Crystal record: Sn3PbO (Cmcm)

Sn3PbO was modelled from Zr3PbO (Cmcm) by replacing Zr by Sn.

Method
Quantum ESPRESSO relaxed the cell in PBEsol, with GBRV 1.5 ultrasoft PBEsol pseudopotentials, cutoffs of 60 Ry for the orbitals and 480 Ry for the density, and Gaussian smearing of 0.1 eV.

Computing times, on virtual CPUs of a shared Intel Xeon server
Method | k-points | One run
PBEsol (Quantum ESPRESSO) | 10×10×4 | 9.4 min on 16 CPUs
One run is the wall time to compute the 10-atom cell from scratch, at fixed geometry with those k-points, plus any analysis of its bands, orbitals and charges, which differs between methods.

The cell's proportions changed by 26% as it relaxed. A machine-learned potential finds that this structure, once disturbed, distorts and gains at least 104 meV per atom. The density of states is a broadened average over interpolated bands, and can be 20% or more from the value at the Fermi level itself.

Properties
Method | Formation energy (eV/atom) | Volume per atom (Å³) | Density of states at E_F (states/eV per atom)
PBEsol | −0.303 | 22.96 | 0.43

It has no band gap in PBEsol, and the states at the Fermi level are mainly Sn p. The machine-learned potential SevenNet-0 has no result, as it relaxes the crystal to another structure.

Structure
The crystal is orthorhombic (Cmcm). Its primitive cell in JSON:
{"lattice_angstrom": [[1.618, -6.7196, 0.0], [1.618, 6.7196, 0.0], [0.0, 0.0, 10.5597]], "species": ["O", "O", "Sn", "Sn", "Sn", "Sn", "Sn", "Sn", "Pb", "Pb"], "fractional": [[0.0, 0.0, 0.0], [0.0, 0.0, 0.5], [0.003, 0.997, 0.25], [0.997, 0.003, 0.75], [0.6304, 0.3696, 0.0324], [0.3696, 0.6304, 0.9676], [0.3696, 0.6304, 0.5324], [0.6304, 0.3696, 0.4676], [0.2816, 0.7184, 0.25], [0.7184, 0.2816, 0.75]]}